Relaxed structures: Ti3Cu4Ge2

Films of Ti3Cu4Ge2 with (10-10) faces were cut to different thicknesses. Each has the bulk's composition, and bare surfaces. Indices refer to the conventional cell of the ordered crystal (P-62m). The in-plane lattice was held at the bulk's, and all atoms relaxed.

Ti3Cu4Ge2 (P-62m), relaxed in PBEsol:
{"group": "P-62m", "cell": {"a": 6.128, "c": 3.806}, "sites": [["Cu", "1a", 0, 0, 0], ["Cu", "3g", 0, 0.7584, 0.5], ["Ge", "2d", "1/3", "2/3", 0.5], ["Ti", "3f", 0, 0.4141, 0]]}

The (10-10) surface of Ti3Cu4Ge2 (P-62m), 5.3 Å film, relaxed in r2SCAN:
9
Lattice="6.1601 0 0 0 3.8307 0 0 0 17.3931" pbc="T T F"
Ti 1.694 0 6.746
Ge 0.003 1.915 6.794
Cu 3.839 1.915 7.427
Cu 3.168 0 8.697
Ti 5.696 0 8.697
Cu 1.624 1.915 8.697
Cu 3.839 1.915 9.966
Ti 1.694 0 10.647
Ge 0.003 1.915 10.599

The (10-10) surface of Ti3Cu4Ge2 (P-62m), 5.3 Å film, relaxed in PBEsol:
9
Lattice="6.1283 0 0 0 3.8052 0 0 0 17.3931" pbc="T T F"
Ti 1.702 0 6.744
Ge 0 1.903 6.797
Cu 3.817 1.903 7.427
Cu 3.143 0 8.697
Ti 5.667 0 8.697
Cu 1.6 1.903 8.697
Cu 3.817 1.903 9.966
Ti 1.702 0 10.649
Ge 0 1.903 10.596

The (10-10) surface of Ti3Cu4Ge2 (P-62m), 10.6 Å film, relaxed in r2SCAN:
18
Lattice="6.1601 0 0 0 3.8307 0 0 0 22.7" pbc="T T F"
Ge 0.043 1.915 6.711
Ti 1.751 0 6.755
Cu 3.912 1.915 7.532
Ti 5.666 0 8.524
Cu 1.606 1.915 8.648
Cu 3.109 0 8.776
Cu 3.765 1.915 10.05
Ge 6.123 1.915 10.384
Ti 1.743 0 10.952
Ti 4.823 0 11.748
Ge 3.043 1.915 12.317
Cu 0.685 1.915 12.65
Cu 0.029 0 13.924
Cu 4.687 1.915 14.052
Ti 2.586 0 14.176
Cu 0.832 1.915 15.169
Ti 4.831 0 15.945
Ge 3.123 1.915 15.989

The (10-10) surface of Ti3Cu4Ge2 (P-62m), 10.6 Å film, relaxed in PBEsol:
18
Lattice="6.1283 0 0 0 3.8052 0 0 0 22.7" pbc="T T F"
Ge 0.039 1.903 6.733
Ti 1.757 0 6.769
Cu 3.883 1.903 7.536
Ti 5.633 0 8.55
Cu 1.592 1.903 8.659
Cu 3.09 0 8.79
Cu 3.749 1.903 10.054
Ge 6.094 1.903 10.391
Ti 1.739 0 10.95
Ti 4.804 0 11.75
Ge 3.03 1.903 12.309
Cu 0.685 1.903 12.646
Cu 0.026 0 13.91
Cu 4.657 1.903 14.041
Ti 2.569 0 14.15
Cu 0.819 1.903 15.164
Ti 4.821 0 15.931
Ge 3.103 1.903 15.967

The (10-10) surface of Ti3Cu4Ge2 (P-62m), 15.9 Å film, relaxed in r2SCAN:
27
Lattice="6.1601 0 0 0 3.8307 0 0 0 28.007" pbc="T T F"
Ti 1.758 0 6.735
Ge 0.053 1.915 6.701
Cu 3.921 1.915 7.5
Ti 5.679 0 8.522
Cu 1.618 1.915 8.636
Cu 3.127 0 8.741
Cu 3.803 1.915 10.011
Ge 6.149 1.915 10.4
Ti 1.76 0 10.903
Ti 4.868 0 11.766
Ge 3.047 1.915 12.246
Cu 0.698 1.915 12.706
Ti 2.515 0 14.003
Cu 6.122 0 14.003
Cu 4.645 1.915 14.003
Cu 0.698 1.915 15.301
Ge 3.047 1.915 15.761
Ti 4.868 0 16.241
Ti 1.76 0 17.104
Ge 6.149 1.915 17.607
Cu 3.803 1.915 17.996
Cu 3.127 0 19.266
Cu 1.618 1.915 19.371
Ti 5.679 0 19.485
Cu 3.921 1.915 20.507
Ti 1.758 0 21.272
Ge 0.053 1.915 21.306

The (10-10) surface of Ti3Cu4Ge2 (P-62m), 15.9 Å film, relaxed in PBEsol:
27
Lattice="6.1283 0 0 0 3.8052 0 0 0 28.007" pbc="T T F"
Ge 0.048 1.903 6.737
Ti 1.763 0 6.764
Cu 3.892 1.903 7.52
Ti 5.647 0 8.562
Cu 1.603 1.903 8.663
Cu 3.107 0 8.772
Cu 3.786 1.903 10.03
Ge 6.119 1.903 10.42
Ti 1.753 0 10.919
Ti 4.844 0 11.78
Ge 3.032 1.903 12.254
Cu 0.697 1.903 12.711
Ti 2.502 0 14.003
Cu 6.093 0 14.003
Cu 4.621 1.903 14.003
Cu 0.697 1.903 15.296
Ge 3.032 1.903 15.753
Ti 4.844 0 16.227
Ti 1.753 0 17.088
Ge 6.119 1.903 17.587
Cu 3.786 1.903 17.977
Cu 3.107 0 19.235
Cu 1.603 1.903 19.344
Ti 5.647 0 19.445
Cu 3.892 1.903 20.487
Ti 1.763 0 21.243
Ge 0.048 1.903 21.27

The (10-10) surface of Ti3Cu4Ge2 (P-62m), 21.2 Å film, relaxed in r2SCAN:
36
Lattice="6.1601 0 0 0 3.8307 0 0 0 33.3139" pbc="T T F"
Ti 1.765 0 6.723
Ge 0.059 1.915 6.687
Cu 3.928 1.915 7.488
Ti 5.686 0 8.507
Cu 1.624 1.915 8.623
Cu 3.133 0 8.729
Cu 3.806 1.915 10
Ge 6.153 1.915 10.384
Ti 1.763 0 10.891
Ti 4.865 0 11.745
Ge 3.05 1.915 12.234
Cu 0.705 1.915 12.687
Ti 2.526 0 13.999
Cu 6.135 0 13.973
Cu 4.654 1.915 13.989
Cu 0.726 1.915 15.271
Ge 3.066 1.915 15.77
Ti 4.875 0 16.193
Ti 1.795 0 17.121
Ge 6.146 1.915 17.543
Cu 3.806 1.915 18.043
Cu 3.055 0 19.34
Ti 5.606 0 19.315
Cu 1.574 1.915 19.325
Cu 3.785 1.915 20.627
Ge 6.13 1.915 21.08
Ti 1.785 0 21.569
Ti 4.843 0 22.422
Ge 3.073 1.915 22.93
Cu 0.726 1.915 23.314
Cu 0.053 0 24.585
Cu 4.704 1.915 24.691
Ti 2.606 0 24.807
Cu 0.848 1.915 25.826
Ti 4.845 0 26.591
Ge 3.139 1.915 26.627

The (10-10) surface of Ti3Cu4Ge2 (P-62m), 21.2 Å film, relaxed in PBEsol:
36
Lattice="6.1283 0 0 0 3.8052 0 0 0 33.3139" pbc="T T F"
Ge 0.055 1.903 6.737
Ti 1.769 0 6.765
Cu 3.899 1.903 7.523
Ti 5.654 0 8.56
Cu 1.609 1.903 8.663
Cu 3.113 0 8.774
Cu 3.789 1.903 10.033
Ge 6.123 1.903 10.418
Ti 1.757 0 10.921
Ti 4.842 0 11.774
Ge 3.035 1.903 12.257
Cu 0.703 1.903 12.705
Ti 2.514 0 14.012
Cu 6.105 0 13.989
Cu 4.629 1.903 14.003
Cu 0.724 1.903 15.28
Ge 3.05 1.903 15.775
Ti 4.849 0 16.195
Ti 1.785 0 17.118
Ge 6.114 1.903 17.539
Cu 3.788 1.903 18.034
Cu 3.041 0 19.325
Ti 5.578 0 19.302
Cu 1.565 1.903 19.311
Cu 3.767 1.903 20.609
Ge 6.1 1.903 21.057
Ti 1.778 0 21.54
Ti 4.821 0 22.392
Ge 3.059 1.903 22.896
Cu 0.725 1.903 23.281
Cu 0.049 0 24.54
Cu 4.673 1.903 24.651
Ti 2.59 0 24.754
Cu 0.835 1.903 25.791
Ti 4.833 0 26.548
Ge 3.119 1.903 26.577
